Relaxed structures: LaCuO2

In LaCuO2, every Cu atom was replaced by Li or Au. Each began in the structure of LaCuO2, and the atoms and the lattice relaxed within its symmetry.

LaCuO2 (R-3m), relaxed in revPBE0 (VASP):
{"group": "R-3m", "cell": {"a": 3.842, "c": 17.177}, "sites": [["Cu", "3b", 0, 0, 0.5], ["La", "3a", 0, 0, 0], ["O", "6c", 0, 0, 0.3938]]}

LaCuO2 (R-3m), relaxed in PBEsol+D3(BJ) (SIESTA):
{"group": "R-3m", "cell": {"a": 3.795, "c": 16.779}, "sites": [["Cu", "3b", 0, 0, 0.5], ["La", "3a", 0, 0, 0], ["O", "6c", 0, 0, 0.393]]}

LaLiO2 (R-3m), relaxed in r2SCAN (our DFT code):
{"group": "R-3m", "cell": {"a": 3.768, "c": 17.439}, "sites": [["La", "3a", 0, 0, 0], ["Li", "3b", 0, 0, 0.5], ["O", "6c", 0, 0, 0.398]]}

LaLiO2 (R-3m), relaxed in PBEsol (our DFT code):
{"group": "R-3m", "cell": {"a": 3.739, "c": 17.346}, "sites": [["La", "3a", 0, 0, 0], ["Li", "3b", 0, 0, 0.5], ["O", "6c", 0, 0, 0.3975]]}

LaLiO2 (R-3m), relaxed in HSE06 (our DFT code):
{"group": "R-3m", "cell": {"a": 3.757, "c": 17.382}, "sites": [["La", "3a", 0, 0, 0], ["Li", "3b", 0, 0, 0.5], ["O", "6c", 0, 0, 0.3982]]}

LaLiO2 (R-3m), relaxed in PBEsol+D3(BJ) (SIESTA):
{"group": "R-3m", "cell": {"a": 3.726, "c": 17.35}, "sites": [["La", "3a", 0, 0, 0], ["Li", "3b", 0, 0, 0.5], ["O", "6c", 0, 0, 0.3973]]}

LaAuO2 (R-3m), relaxed in optPBE-vdW (VASP):
{"group": "R-3m", "cell": {"a": 3.896, "c": 18.079}, "sites": [["Au", "3b", 0, 0, 0.5], ["La", "3a", 0, 0, 0], ["O", "6c", 0, 0, 0.3877]]}

LaAuO2 (R-3m), relaxed in revPBE0 (VASP):
{"group": "R-3m", "cell": {"a": 3.883, "c": 18.014}, "sites": [["Au", "3b", 0, 0, 0.5], ["La", "3a", 0, 0, 0], ["O", "6c", 0, 0, 0.3882]]}

LaAuO2 (R-3m), relaxed in PBEsol+D3(BJ) (SIESTA):
{"group": "R-3m", "cell": {"a": 3.821, "c": 17.691}, "sites": [["Au", "3b", 0, 0, 0.5], ["La", "3a", 0, 0, 0], ["O", "6c", 0, 0, 0.3871]]}
